Relaxed structures: W3MoSi8

The amount of As in W3MoSi8 was varied, by putting it in place of one Si atom (site 1 of 4) in cells of 24 and 12 atoms. In each cell the atoms and the lattice relaxed.

W3MoSi8 (P2/m), relaxed in LDA (GPAW):
{"group": "P2/m", "cell": {"a": 4.494, "b": 4.506, "c": 7.795, "beta": 90.15}, "sites": [["Mo", "1e", 0.5, 0.5, 0], ["Si", "2m", 0.2477, 0, 0.5829], ["Si", "2m", 0.2525, 0, 0.9178], ["Si", "2n", 0.0024, 0.5, 0.1669], ["Si", "2n", 0.498, 0.5, 0.3321], ["W", "1f", 0, 0.5, 0.5], ["W", "2m", 0.25, 0, 0.2497]]}

As substituting for Si (site 1 of 4) in W3MoSi8 (P2/m), 6.25% As, relaxed in r2SCAN (VASP):
24
Lattice="4.5292 4.5583 0.0019 4.5292 -4.5583 0.0019 -4.4694 0 -7.881" pbc="T T T"
Mo -2.204 -2.278 -7.877
Mo -2.204 2.278 -7.877
Si -1.084 0 -7.287
Si 3.446 0 -7.231
Si 0.063 -2.295 -6.573
Si 0.063 2.295 -6.573
W 1.173 0 -5.915
W 5.698 0 -5.912
Si 2.276 -2.229 -5.273
Si 2.276 2.229 -5.273
As -1.09 0 -4.594
Si 3.454 0 -4.601
W 0.035 -2.283 -3.941
W 0.035 2.283 -3.941
Si 1.194 0 -3.254
Si 5.639 0 -3.246
Si 2.293 -2.277 -2.606
Si 2.293 2.277 -2.606
W -1.114 0 -1.965
W 3.416 0 -1.966
Si 4.528 -2.281 -1.315
Si 4.528 2.281 -1.315
Si 1.141 0 -0.634
Si 5.686 0 -0.639

As substituting for Si (site 1 of 4) in W3MoSi8 (P2/m), 6.25% As, relaxed in PBEsol (VASP):
24
Lattice="4.5327 4.5411 0.0137 4.5327 -4.5411 0.0137 -4.4935 0 -7.8763" pbc="T T T"
Mo -2.227 -2.27 -7.866
Mo -2.227 2.27 -7.866
Si -1.103 0 -7.27
Si 3.432 0 -7.205
Si 0.041 -2.284 -6.561
Si 0.041 2.284 -6.561
W 1.158 0 -5.899
W 5.687 0 -5.884
Si 2.269 -2.224 -5.255
Si 2.269 2.224 -5.255
As -1.107 0 -4.59
Si 3.44 0 -4.582
W 0.025 -2.275 -3.932
W 0.025 2.275 -3.932
Si 1.186 0 -3.246
Si 5.64 0 -3.225
Si 2.286 -2.269 -2.597
Si 2.286 2.269 -2.597
W -1.119 0 -1.963
W 3.413 0 -1.954
Si 4.532 -2.272 -1.297
Si 4.532 2.272 -1.297
Si 1.139 0 -0.633
Si 5.686 0 -0.625

As substituting for Si (site 1 of 4) in W3MoSi8 (P2/m), 12.5% As, relaxed in r2SCAN (VASP):
12
Lattice="4.5514 0 0.0128 0 4.5672 0 -0.0411 0 7.9115" pbc="T T T"
Mo 2.277 2.284 0.012
Si 3.411 0 0.606
Si -0.003 2.284 1.3
W 1.115 0 1.966
Si 2.213 2.284 2.608
As 3.408 0 3.296
W 0.001 2.284 3.961
Si 1.113 0 4.695
Si 2.256 2.284 5.303
W 3.39 0 5.951
Si 4.513 2.284 6.604
Si 1.111 0 7.284

As substituting for Si (site 1 of 4) in W3MoSi8 (P2/m), 12.5% As, relaxed in PBEsol (VASP):
12
Lattice="4.5536 0 0.0232 0 4.5499 0 -0.0231 0 7.892" pbc="T T T"
Mo 2.278 2.275 0.017
Si 3.414 0 0.617
Si -0.003 2.275 1.297
W 1.121 0 1.966
Si 2.225 2.275 2.608
As 3.414 0 3.296
W 0.009 2.275 3.95
Si 1.126 0 4.68
Si 2.268 2.275 5.293
W 3.405 0 5.943
Si 4.533 2.275 6.601
Si 1.128 0 7.266

As substituting for Si (site 1 of 4) in W3MoSi8 (P2/m), 12.5% As, relaxed in LDA (GPAW):
12
Lattice="4.5295 0 0.0224 0 4.5258 0 -0.0242 0 7.8502" pbc="T T T"
Mo 2.266 2.263 0.017
Si 3.395 0 0.612
Si -0.002 2.263 1.29
W 1.115 0 1.956
Si 2.211 2.263 2.593
As 3.397 0 3.279
W 0.007 2.263 3.929
Si 1.119 0 4.655
Si 2.257 2.263 5.265
W 3.386 0 5.911
Si 4.506 2.263 6.565
Si 1.122 0 7.228
